Relaxed structures: MgSiP2

In MgSiP2, a fraction x of the Si atoms was replaced by Pb. Every composition used one cell of 8 atoms with 2 of these sites, and the atoms and the lattice relaxed.

MgSiP2 (I-42d), relaxed in LDA (GPAW):
{"group": "I-42d", "cell": {"a": 5.68, "c": 10.066}, "sites": [["Mg", "4a", 0, 0, 0], ["P", "8d", 0.2091, 0.75, 0.625], ["Si", "4b", 0, 0, 0.5]]}

MgSiP2 (I-42d), relaxed in r2SCAN+D3(BJ) (VASP):
{"group": "I-42d", "cell": {"a": 5.693, "c": 10.105}, "sites": [["Mg", "4a", 0, 0, 0], ["P", "8d", 0.2078, 0.75, 0.625], ["Si", "4b", 0, 0, 0.5]]}

MgSiP2 (I-42d), relaxed in B3LYP (VASP):
{"group": "I-42d", "cell": {"a": 5.723, "c": 10.421}, "sites": [["Mg", "4a", 0, 0, 0], ["P", "8d", 0.2089, 0.75, 0.625], ["Si", "4b", 0, 0, 0.5]]}

MgSiP2 (I-42d), relaxed in PBEsol+D3(BJ) (SIESTA):
{"group": "I-42d", "cell": {"a": 5.745, "c": 9.909}, "sites": [["Mg", "4a", 0, 0, 0], ["P", "8d", 0.2086, 0.75, 0.625], ["Si", "4b", 0, 0, 0.5]]}

Mg2PbSiP4 (I-4), relaxed in PBEsol (VASP):
{"group": "I-4", "cell": {"a": 5.818, "c": 11.043}, "sites": [["Mg", "2a", 0, 0, 0], ["Mg", "2c", 0, 0.5, 0.25], ["P", "8g", 0.2215, 0.2342, 0.3875], ["Pb", "2d", 0, 0.5, 0.75], ["Si", "2b", 0, 0, 0.5]]}

Mg2PbSiP4 (I-4), relaxed in LDA (GPAW):
{"group": "I-4", "cell": {"a": 5.766, "c": 10.961}, "sites": [["Mg", "2a", 0, 0, 0], ["Mg", "2c", 0, 0.5, 0.25], ["P", "8g", 0.2222, 0.2352, 0.3871], ["Pb", "2d", 0, 0.5, 0.75], ["Si", "2b", 0, 0, 0.5]]}

Mg2PbSiP4 (I-4), relaxed in r2SCAN+D3(BJ) (VASP):
{"group": "I-4", "cell": {"a": 5.791, "c": 11.032}, "sites": [["Mg", "2a", 0, 0, 0], ["Mg", "2c", 0, 0.5, 0.25], ["P", "8g", 0.2211, 0.2347, 0.3874], ["Pb", "2d", 0, 0.5, 0.75], ["Si", "2b", 0, 0, 0.5]]}

Mg2PbSiP4 (I-4), relaxed in B3LYP (VASP):
{"group": "I-4", "cell": {"a": 5.855, "c": 11.287}, "sites": [["Mg", "2a", 0, 0, 0], ["Mg", "2c", 0, 0.5, 0.25], ["P", "8g", 0.2206, 0.2352, 0.3872], ["Pb", "2d", 0, 0.5, 0.75], ["Si", "2b", 0, 0, 0.5]]}

Mg2PbSiP4 (I-4), relaxed in PBEsol+D3(BJ) (SIESTA):
{"group": "I-4", "cell": {"a": 5.795, "c": 11.001}, "sites": [["Mg", "2a", 0, 0, 0], ["Mg", "2c", 0, 0.5, 0.25], ["P", "8g", 0.2216, 0.2362, 0.3875], ["Pb", "2d", 0, 0.5, 0.75], ["Si", "2b", 0, 0, 0.5]]}

MgPbP2 (I-42d), relaxed in PBEsol (VASP):
{"group": "I-42d", "cell": {"a": 5.948, "c": 11.855}, "sites": [["Mg", "4a", 0, 0, 0], ["P", "8d", 0.24, 0.75, 0.125], ["Pb", "4b", 0, 0, 0.5]]}

MgPbP2 (I-42d), relaxed in r2SCAN+D3(BJ) (VASP):
{"group": "I-42d", "cell": {"a": 5.929, "c": 11.828}, "sites": [["Mg", "4a", 0, 0, 0], ["P", "8d", 0.2391, 0.75, 0.125], ["Pb", "4b", 0, 0, 0.5]]}

MgPbP2 (I-42d), relaxed in B3LYP (VASP):
{"group": "I-42d", "cell": {"a": 6.026, "c": 12.04}, "sites": [["Mg", "4a", 0, 0, 0], ["P", "8d", 0.2387, 0.75, 0.125], ["Pb", "4b", 0, 0, 0.5]]}

MgPbP2 (I-42d), relaxed in PBEsol+D3(BJ) (SIESTA):
{"group": "I-42d", "cell": {"a": 5.913, "c": 11.841}, "sites": [["Mg", "4a", 0, 0, 0], ["P", "8d", 0.2374, 0.75, 0.125], ["Pb", "4b", 0, 0, 0.5]]}
